Relaxed structures: CsRbPdS2

One point defect at a time was put into CsRbPdS2: Pd vacancy; Rb interstitial; Li interstitial. The perfect cell has 35 atoms. Its lattice was held, and the atoms relaxed.

CsRbPdS2 (Imm2), relaxed in r2SCAN:
{"group": "Imm2", "cell": {"a": 3.687, "b": 7.491, "c": 10.159}, "sites": [["Cs", "2a", 0, 0, 0.0002], ["Pd", "2b", 0, 0.5, 0.1883], ["Rb", "2a", 0, 0, 0.3803], ["S", "4d", 0, 0.2045, 0.6885]]}

CsRbPdS2 (Imm2), relaxed in PBEsol:
{"group": "Imm2", "cell": {"a": 3.668, "b": 7.312, "c": 10.028}, "sites": [["Cs", "2a", 0, 0, 0.0007], ["Pd", "2b", 0, 0.5, 0.1887], ["Rb", "2a", 0, 0, 0.3799], ["S", "4d", 0, 0.205, 0.6882]]}

A neutral Pd vacancy in CsRbPdS2 (Imm2), 35-atom cell, spin-polarized, relaxed in r2SCAN:
{"group": "C2", "cell": {"a": 19.9, "b": 10.159, "c": 10.512, "beta": 112.44}, "sites": [["Cs", "2a", 0, 0.5717, 0], ["Cs", "4c", 0.0696, 0.0663, 0.4289], ["Cs", "4c", 0.1399, 0.5754, 0.8437], ["Cs", "4c", 0.2133, 0.071, 0.2905], ["Pd", "4c", 0.071, 0.2605, 0.9319], ["Pd", "4c", 0.151, 0.7576, 0.3448], ["Pd", "4c", 0.2114, 0.261, 0.7941], ["Rb", "2a", 0, 0.9513, 0], ["Rb", "4c", 0.0701, 0.4522, 0.4284], ["Rb", "4c", 0.1436, 0.955, 0.8533], ["Rb", "4c", 0.2129, 0.4517, 0.2883], ["S", "4c", 0.0248, 0.7574, 0.2889], ["S", "4c", 0.0583, 0.2593, 0.1485], ["S", "4c", 0.0824, 0.2602, 0.714], ["S", "4c", 0.1317, 0.7572, 0.5516], ["S", "4c", 0.1592, 0.761, 0.1257], ["S", "4c", 0.2006, 0.2639, 0.0118], ["S", "4c", 0.2204, 0.2587, 0.5748]]}

A neutral Pd vacancy in CsRbPdS2 (Imm2), 35-atom cell, spin-polarized, relaxed in PBEsol:
{"group": "C2", "cell": {"a": 19.742, "b": 10.028, "c": 10.357, "beta": 113.35}, "sites": [["Cs", "2a", 0, 0.5728, 0], ["Cs", "4c", 0.0696, 0.0671, 0.4287], ["Cs", "4c", 0.1402, 0.5756, 0.8449], ["Cs", "4c", 0.2138, 0.0717, 0.291], ["Pd", "4c", 0.0711, 0.2608, 0.9317], ["Pd", "4c", 0.1501, 0.758, 0.3459], ["Pd", "4c", 0.2118, 0.2614, 0.7936], ["Rb", "2a", 0, 0.9502, 0], ["Rb", "4c", 0.0702, 0.4517, 0.4281], ["Rb", "4c", 0.1437, 0.9548, 0.8544], ["Rb", "4c", 0.2134, 0.4512, 0.2887], ["S", "4c", 0.0238, 0.7574, 0.2903], ["S", "4c", 0.0585, 0.2591, 0.1488], ["S", "4c", 0.0823, 0.2601, 0.7132], ["S", "4c", 0.1301, 0.7571, 0.5526], ["S", "4c", 0.1587, 0.7607, 0.1261], ["S", "4c", 0.201, 0.2634, 0.012], ["S", "4c", 0.2207, 0.2585, 0.5737]]}

A neutral Rb interstitial in CsRbPdS2 (Imm2), 35-atom cell, relaxed in r2SCAN:
36
Lattice="0 0 -10.1591 -7.3744 7.4909 0 9.218 3.7454 5.0795" pbc="T T T"
Rb -1.88 3.759 -8.983
S 0.007 1.657 -7.223
S -0.089 5.989 -7.042
Pd -5.575 7.552 -7.009
S -3.776 5.999 -6.939
Pd -1.935 7.518 -6.913
S 3.62 1.601 -6.826
Cs -1.908 4.019 -5.116
Cs 1.944 4.175 -5.142
Cs 5.551 3.79 -4.961
Rb 0.211 1.543 -4.124
Rb 3.724 7.615 -3.903
Rb -3.671 7.588 -3.766
Rb -0.016 7.567 -3.841
S 1.837 9.717 -2.145
S -1.904 5.368 -1.958
S 1.934 5.386 -1.963
S -1.871 2.288 -1.909
Pd -3.688 3.815 -1.944
Pd 7.42 3.822 -1.929
Pd 0.025 3.871 -1.874
S 5.621 5.376 -1.859
S 1.967 2.349 -1.775
Pd 3.779 3.856 -1.833
S 5.599 2.283 -1.746
Cs 0 0.07 -0.137
Cs -0.1 7.198 -0.063
Cs 3.752 7.356 -0.036
Cs -3.708 7.584 0.118
Rb 1.631 9.831 0.952
Rb 1.86 3.807 1.238
Rb 5.513 3.787 1.314
S 3.746 6.007 3.121
Pd 1.818 7.504 3.205
S 3.712 9.087 3.169
S -0.122 9.025 3.305

A neutral Rb interstitial in CsRbPdS2 (Imm2), 35-atom cell, relaxed in PBEsol:
36
Lattice="0 0 -10.0279 -7.3351 7.3124 0 9.1689 3.6562 5.014" pbc="T T T"
Rb -1.869 3.688 -8.845
S -0.002 1.628 -7.137
S -0.058 5.84 -6.937
Pd -5.551 7.383 -6.925
S 3.615 1.569 -6.758
S -3.761 5.86 -6.85
Pd -1.906 7.336 -6.834
Cs -1.915 3.968 -5.051
Cs 1.951 4.042 -5.069
Cs 5.532 3.696 -4.912
Rb 0.124 1.526 -4.082
Rb -0.02 7.396 -3.79
Rb 3.703 7.415 -3.833
Rb -3.673 7.417 -3.721
S 1.837 9.475 -2.126
S -1.85 2.244 -1.855
Pd -3.668 3.724 -1.903
Pd 7.385 3.72 -1.911
S -1.885 5.248 -1.919
S 1.892 5.263 -1.923
S 1.922 2.294 -1.776
Pd 0.019 3.786 -1.844
Pd 3.74 3.767 -1.819
S 5.596 5.243 -1.835
S 5.554 2.221 -1.745
Cs 0 0.068 -0.128
Cs -0.117 7.06 -0.056
Cs 3.749 7.135 -0.038
Cs -3.699 7.407 0.101
Rb 1.708 9.577 0.928
Rb 1.854 3.707 1.224
Rb 5.506 3.686 1.294
S 3.718 5.857 3.095
Pd 1.814 7.319 3.169
S -0.087 8.81 3.236
S 3.682 8.861 3.157

A neutral Li interstitial in CsRbPdS2 (Imm2), 35-atom cell, relaxed in r2SCAN:
36
Lattice="0 0 -10.1591 -7.3744 7.4909 0 9.218 3.7454 5.0795" pbc="T T T"
Cs 0.021 0.036 -10.066
Rb -1.874 3.77 -8.974
S -3.754 6.001 -7.153
S -0.019 5.956 -7.09
S 3.669 1.583 -6.969
Pd -1.875 7.501 -7.02
Pd -5.56 7.536 -6.886
S -0.021 1.555 -6.412
Cs 5.58 3.798 -5.103
Cs -1.967 4.043 -5.147
Cs 1.951 4.012 -5.149
Rb -0.005 7.51 -3.863
Rb 3.677 7.503 -3.875
Rb -3.699 7.58 -3.904
Li 0.002 2.049 -3.763
S -1.753 2.182 -2.104
S 1.785 2.201 -2.101
Pd -3.65 3.724 -1.97
Pd 3.685 3.761 -1.983
S -1.825 9.726 -2.02
Pd 0.007 3.822 -1.944
S -1.86 5.327 -1.902
S 1.854 5.335 -1.912
S 5.53 5.306 -1.889
S 1.834 9.703 -1.919
Pd 7.377 3.772 -1.795
Cs -0.044 7.475 -0.022
Cs 3.676 7.459 -0.029
Cs -3.693 7.604 -0.037
Rb 1.859 3.756 1.191
Rb 5.567 3.764 1.182
Rb 1.862 10.499 1.206
S 3.731 5.941 3.05
Pd 1.858 7.47 3.162
S -0.012 9.001 3.258
S 3.739 8.989 3.255

A neutral Li interstitial in CsRbPdS2 (Imm2), 35-atom cell, relaxed in PBEsol:
36
Lattice="0 0 -10.0279 -7.3351 7.3124 0 9.1689 3.6562 5.014" pbc="T T T"
Cs 0.022 0.016 -9.953
Rb -1.862 3.677 -8.849
S -3.736 5.858 -7.051
S -0.017 5.809 -6.979
S 3.653 1.55 -6.882
Pd -1.864 7.319 -6.929
Pd -5.534 7.366 -6.804
S -0.023 1.531 -6.354
Cs -1.969 3.938 -5.087
Cs 1.953 3.906 -5.087
Cs 5.556 3.702 -5.038
Li 0.001 2.016 -3.75
Rb -0.007 7.328 -3.806
Rb 3.66 7.328 -3.821
Rb -3.687 7.402 -3.848
S -1.738 2.133 -2.066
S 1.774 2.156 -2.058
Pd 3.661 3.67 -1.959
S -1.818 9.493 -1.987
Pd -3.625 3.63 -1.947
Pd 0.007 3.743 -1.913
S -1.856 5.21 -1.878
S 1.85 5.218 -1.886
S 5.495 5.183 -1.867
S 1.824 9.472 -1.891
Pd 7.337 3.688 -1.778
Cs -0.046 7.29 -0.023
Cs 3.658 7.282 -0.028
Cs -3.675 7.42 -0.037
Rb 1.847 3.665 1.184
Rb 5.541 3.676 1.172
Rb 1.851 10.24 1.19
S 3.714 5.792 3.021
Pd 1.85 7.287 3.122
S -0.01 8.784 3.213
S 3.721 8.772 3.208
